Crystal record: VNi (Pm-3m)

VNi was derived from VRu (P4/mmm) by replacing Ru by Co, then replacing Co by Ni.

Method
VASP relaxed the cell in PBEsol, with PBE PAW potentials (V_sv, Ni), a 500 eV cutoff, Gaussian smearing of 0.1 eV. A copy was also relaxed with the hybrid HSE06 (our DFT code) and the machine-learned potential PET-OMat-S.

Computing times, on virtual CPUs of a shared AMD EPYC server
Method | k-points | One run
PBEsol (VASP) | 12×12×12 | not given
r2SCAN (our DFT code) | 12×12×12 | 13 s on 1 CPU
MS-B86bl (VASP) | 12×12×12 | not given
HSE06 (our DFT code) | 10×10×10 | 56 s on 4 CPUs
RPA@PBEsol (VASP) | n/a | not given
PET-OMat-S | n/a | under 1 s on 1 CPU
PBEsol+DMFT (w2dynamics) | 22×22×22 | not given
One run is the wall time to compute the 2-atom cell from scratch, at fixed geometry with those k-points, plus any analysis of its bands, orbitals and charges, which differs between methods. The RPA's time for a cell covers about twenty starts of its program, on the primitive cell and several k-meshes, which count as one run. DMFT's k-points and times are for primitive cells, which can have fewer atoms, and one run covers its bands and all the iterations of its loop.

A machine-learned potential finds that this structure, once disturbed, distorts and gains at least 193 meV per atom. The Fermi velocity is from interpolated bands, which at times puts it 10 to 20% too low. HSE06 tends to make a metal's bands too wide and its moments too large, so a GGA is often nearer to measurement. The density of states is a broadened average over interpolated bands, and can be 20% or more from the value at the Fermi level itself. Bulk VNi was computed with parallel spins. At its relaxed geometry under PBEsol, the lower of two antiparallel starts ends within 15 meV per magnetic atom, so the true order is left open.

Properties
Property | Method and value
Formation energy (eV/atom) | PBEsol gives 0.024, PET-OMat-S gives 0.007
Spin moment per atom (μB) | PBEsol gives 0.58, HSE06 gives 1.50
Volume per atom (Å³) | PBEsol gives 11.89, PET-OMat-S gives 12.33
Density of states at E_F (states/eV per atom) | PBEsol gives 1.70, HSE06 gives 0.40
Highest phonon at Γ (cm⁻¹) | PBEsol gives 170, PET-OMat-S gives 179
Mean Fermi velocity (10⁵ m/s) | PBEsol gives 2.6

It has no band gap in PBEsol, and the states at the Fermi level are mainly V d and Ni d. It has none in HSE06 either. LDA in our DFT code disagrees on the spin moment per atom, giving 0.00 μB. Dynamical mean-field theory (PBEsol+DMFT in w2dynamics; U = 8.5 eV and J = 0.93 eV on Ni d; U = 4.9 eV and J = 0.64 eV on V d) describes the paramagnet at 600 K. Such results depend on U and J. The paramagnet is a Fermi liquid. It has a mass enhancement of 1.8 and unscreened d moments of up to 0.9 μB.

Stability
At 0 K, PBEsol finds it unstable against strain, though PBEsol in the program Quantum ESPRESSO finds no imaginary vibration at the zone centre. In PBEsol it is unstable against its elements. The RPA's numerical error is about 5 meV per atom in a crystal with a clear gap and 15 in one without (40 in a magnetic metal), or at times three times that, so it doesn't resolve smaller differences. Its formation energies count from magnetic elements whose own energies can be 0.1 to 0.2 eV per atom off. In RPA@PBEsol (VASP), at the PBEsol geometry and so with some strain energy, this crystal's formation energy from the elements is 0.004 eV/atom.

Structure
The crystal is cubic (Pm-3m). Its primitive cell in extended XYZ format, in Å:
2
Lattice="2.876 0 0 0 2.876 0 0 0 2.876" pbc="T T T"
V 0 0 0
Ni 1.438 1.438 1.438